Computed properties of Co5Ni4CuAg2 (Cm)

Co5Ni4CuAg2 was built from Co5Ni4Cu3 (Cm; itself made from Co by substitution) by replacing 66.7% of the Cu by Ag in an ordered pattern.

Method
The DFT code relaxed the cell in PBEsol, with the DFT code's soft PAW datasets, plane waves to 420 eV, Gaussian smearing of 0.1 eV. A copy was also relaxed with the machine-learned potential MACE-MPA-0 and r2SCAN.

Computing times, on virtual CPUs of a shared AMD EPYC server
Method | k-points | One run
PBEsol | 13×13×13 | 4.7 min on 16 CPUs
r2SCAN | 13×13×13 | 2.6 min on 16 CPUs
MACE-MPA-0 | n/a | under 1 s on 1 CPU
One run is the wall time to compute the 12-atom cell from scratch, at fixed geometry with those k-points, plus any analysis of its bands, orbitals and charges, which differs between methods.

Bulk Co5Ni4CuAg2 was computed with parallel spins. At its relaxed geometry under PBEsol, the lower of two antiparallel starts ends within 15 meV per magnetic atom, so the true order is left open.

Structure
data_Co5Ni4CuAg2
_symmetry_space_group_name_H-M 'Cm'
_symmetry_Int_Tables_number 8
_cell_length_a 9.426
_cell_length_b 2.546
_cell_length_c 12.037
_cell_angle_alpha 90
_cell_angle_beta 105.81
_cell_angle_gamma 90
loop_
_atom_site_label
_atom_site_fract_x
_atom_site_fract_y
_atom_site_fract_z
Co1 0.1932 0 0.0626
Co2 0.4638 0 0.5948
Co3 0.867 0 0.7285
Co4 0.8117 0 0.4455
Co5 0.4691 0 0.0911
Ni1 0.8115 0 0.9416
Ni2 0.5169 0 0.9055
Ni3 0.1915 0 0.5666
Ni4 0.8647 0 0.2234
Ag1 0.146 0 0.7689
Ag2 0.1471 0 0.2675
Cu1 0.5176 0 0.404

Properties
Method | Formation energy (eV/atom) | Spin moment per atom (μB) | Volume per atom (Å³) | Bulk modulus (GPa)
PBEsol | 0.207 | 0.88 | 11.58 | n/a
MACE-MPA-0 | 0.203 | n/a | 12.26 | 157
r2SCAN | 0.217 | 1.01 | 11.90 | n/a

It has no band gap in PBEsol, and the states at the Fermi level are mainly Co d and Ni d.

Stability
At 0 K, MACE-MPA-0 finds no imaginary vibration at the zone centre. In PBEsol it is unstable against its elements.